Relaxed structures: SrRuRhP2

In SrRuRhP2, one Sr atom in 5 was replaced by K, Zr or Hf. All runs used one cell of 25 atoms, in which the atoms and the lattice relaxed.

SrRuRhP2 (I-4m2), relaxed in PBEsol:
{"group": "I-4m2", "cell": {"a": 3.947, "c": 11.502}, "sites": [["P", "4e", 0, 0, 0.356], ["Rh", "2c", 0, 0.5, 0.25], ["Ru", "2d", 0, 0.5, 0.75], ["Sr", "2a", 0, 0, 0]]}

K substituting for Sr in SrRuRhP2 (I-4m2), 1 in 5, relaxed in r2SCAN:
{"group": "I-4", "cell": {"a": 8.854, "c": 11.971}, "sites": [["K", "2a", 0, 0, 0], ["P", "4e", 0, 0, 0.3531], ["P", "8g", 0.1002, 0.3003, 0.8509], ["P", "8g", 0.1003, 0.3002, 0.1493], ["Rh", "2d", 0, 0.5, 0.75], ["Rh", "8g", 0.0998, 0.8001, 0.2511], ["Ru", "2c", 0, 0.5, 0.25], ["Ru", "8g", 0.0998, 0.7999, 0.749], ["Sr", "8g", 0.1069, 0.3027, 0.5]]}

K substituting for Sr in SrRuRhP2 (I-4m2), 1 in 5, relaxed in PBEsol:
{"group": "I-4", "cell": {"a": 8.82, "c": 11.666}, "sites": [["K", "2a", 0, 0, 0], ["P", "4e", 0, 0, 0.3563], ["P", "8g", 0.1001, 0.2999, 0.1466], ["P", "8g", 0.1001, 0.3001, 0.8536], ["Rh", "2d", 0, 0.5, 0.75], ["Rh", "8g", 0.0998, 0.8002, 0.2515], ["Ru", "2c", 0, 0.5, 0.25], ["Ru", "8g", 0.0998, 0.8, 0.7487], ["Sr", "8g", 0.1052, 0.3027, 0.5]]}

Zr substituting for Sr in SrRuRhP2 (I-4m2), 1 in 5, relaxed in r2SCAN:
25
Lattice="-2.0536 5.9201 5.7865 -1.93 5.8902 -5.7087 -6.0237 -1.949 5.8094" pbc="T T T"
Rh -2.009 3.946 -2.865
Ru -3.998 5.896 -2.76
P -1.981 5.889 -1.6
Zr -7.281 3.951 0.029
Sr -3.874 3.918 0.053
Sr -4.027 7.915 0.091
P -6.072 2.036 1.705
P -6.121 5.873 1.74
P -2.1 5.914 1.704
P -6.033 9.863 1.735
P -2.089 2 1.791
Rh -4.076 5.913 2.923
Ru -6.059 7.88 2.947
Rh -4.081 1.971 3
Ru -6.056 3.952 2.965
Ru -2.075 3.979 2.992
Rh -8.048 5.943 3.071
P -4.039 7.879 4.135
P -4.066 -0.087 4.172
P -4.047 3.973 4.192
P -8.013 7.98 4.252
Sr -6.109 1.951 5.847
Sr -5.933 5.924 5.842
Rh -6.108 3.965 8.626
Ru -8.096 5.937 8.72

Zr substituting for Sr in SrRuRhP2 (I-4m2), 1 in 5, relaxed in PBEsol:
25
Lattice="-1.991 5.9108 5.4817 -1.9696 5.8948 -5.457 -5.941 -1.956 5.4779" pbc="T T T"
Rh -2.009 3.947 -2.753
Ru -3.981 5.9 -2.722
P -2.003 5.901 -1.509
Zr -7.473 3.945 -0.011
Sr -3.925 3.93 0.024
Sr -3.969 7.888 0.039
P -5.982 2.001 1.529
P -6.004 5.89 1.54
P -5.946 9.856 1.498
P -2.03 1.991 1.57
P -2.048 5.91 1.551
Rh -4.01 1.967 2.81
Ru -5.982 3.947 2.752
Ru -2.029 3.966 2.817
Rh -7.961 5.923 2.784
Rh -4.004 5.909 2.791
Ru -5.983 7.884 2.754
P -4.002 -0.071 3.996
P -3.993 3.958 4.03
P -3.995 7.881 3.989
P -7.953 7.951 4.008
Sr -6.007 1.962 5.502
Sr -5.92 5.922 5.503
Rh -5.987 3.954 8.165
Ru -7.963 5.911 8.262

Hf substituting for Sr in SrRuRhP2 (I-4m2), 1 in 5, relaxed in r2SCAN (doubtful: the cell's symmetry or starting geometry may have kept it from a lower structure):
25
Lattice="-2.0066 6.0211 5.0931 -2.0051 6.0212 -5.0926 -6.0215 -2.0082 5.0938" pbc="T T T"
Rh -1.999 4.016 -2.707
Ru -4.001 6.015 -2.711
P -2.009 6.021 -1.548
Sr -3.914 4.082 0
Sr -3.949 7.922 0
P -6.013 1.993 1.231
P -2.023 2.011 1.224
P -6.017 6.038 1.244
P -6.029 10.017 1.241
P -2.01 6.018 1.546
Ru -6.044 4.016 2.374
Rh -8.044 6.017 2.384
Rh -4.019 2.006 2.542
Ru -6.023 8.027 2.548
Ru -2.007 4.031 2.716
Rh -4.017 6.007 2.702
P -8.012 8.018 3.848
P -4.008 0.014 3.856
P -4.028 4 3.861
P -4.031 8.029 3.858
Sr -6.094 2.109 5.093
Sr -6.129 5.947 5.091
Hf -2.046 6.013 5.092
Rh -6.028 4.024 7.802
Ru -8.037 6.001 7.807

Hf substituting for Sr in SrRuRhP2 (I-4m2), 1 in 5, relaxed in PBEsol:
25
Lattice="-1.9976 5.9933 4.9808 -1.9977 5.9929 -4.9805 -5.993 -1.9976 4.9805" pbc="T T T"
Rh -1.996 4.004 -2.608
Ru -3.981 5.988 -2.611
P -2.003 5.99 -1.406
Sr -3.928 4.035 -0.001
Sr -3.96 7.915 -0.001
P -5.995 1.994 1.196
P -2.005 1.998 1.196
P -5.999 5.998 1.203
P -5.999 9.98 1.202
P -2.003 5.991 1.403
Ru -6.019 3.997 2.369
Rh -8.004 5.981 2.376
Rh -4.001 1.996 2.489
Ru -5.999 7.989 2.489
Ru -2 4.014 2.609
Rh -3.991 5.983 2.604
P -3.999 0.001 3.781
P -4.003 3.991 3.783
P -7.989 7.99 3.776
P -4.007 7.989 3.776
Sr -6.04 2.068 4.979
Sr -6.071 5.951 4.979
Hf -2.007 5.993 4.979
Rh -6.009 4.002 7.585
Ru -7.999 5.971 7.589
